Monoclinic La4AlSbSe2 from first principles

La4AlSbSe2 was derived from La4BiSbSe2 (P2/m) by replacing Bi by Al.

PBEsol: plane-wave DFT, gave the structure
HSE06: hybrid DFT, relaxed for itself
SevenNet-l3i5: machine-learned potential, relaxed for itself
r2SCAN: meta-GGA DFT, relaxed for itself

Computing times, on virtual CPUs of a shared AMD EPYC server
Method | k-points | One run
PBEsol | 5×8×5 | 70 s on 1 CPU
r2SCAN | 5×8×5 | 86 s on 1 CPU
HISS | 4×7×4 | 85 s on 4 CPUs
HSE06 | 4×7×4 | 81 s on 4 CPUs
SevenNet-l3i5 | n/a | under 1 s on 1 CPU
One run is the wall time to compute the 8-atom cell from scratch, at fixed geometry with those k-points, plus any analysis of its bands, orbitals and charges, which differs between methods.

HSE06 tends to make a metal's bands too wide and its moments too large, so a GGA is often nearer to measurement. The density of states is a broadened average over interpolated bands, and can be 20% or more from the value at the Fermi level itself.

data_La4AlSbSe2
_symmetry_space_group_name_H-M 'P2/m'
_symmetry_Int_Tables_number 10
_cell_length_a 7.632
_cell_length_b 4.319
_cell_length_c 7.668
_cell_angle_alpha 90
_cell_angle_beta 108.69
_cell_angle_gamma 90
loop_
_atom_site_label
_atom_site_fract_x
_atom_site_fract_y
_atom_site_fract_z
Se1 0 0.5 0.5
Se2 0.5 0 0.5
Sb1 0.5 0.5 0
La1 0.2448 0 0.7395
La2 0.2538 0.5 0.2618
Al1 0 0 0

At 0 K, PBEsol finds no imaginary vibration at the zone centre.

Property | PBEsol | HSE06 | SevenNet-l3i5 | r2SCAN
Formation energy (eV/atom) | −1.313 | −1.527 | −1.364 | −1.539
Volume per atom (Å³) | 29.93 | 31.11 | 31.61 | 31.54
Bulk modulus (GPa) | 61 | n/a | 55 | 57
Density of states at E_F (states/eV per atom) | 0.51 | 0.26 | n/a | 0.39
Shear modulus (GPa) | 28 | n/a | 23 | 29
Debye temperature from elasticity (K) | 231 | n/a | 215 | 238
Highest phonon at Γ (cm⁻¹) | 234 | n/a | 196 | 239

It has no band gap in PBEsol. It has none in HISS or HSE06 either.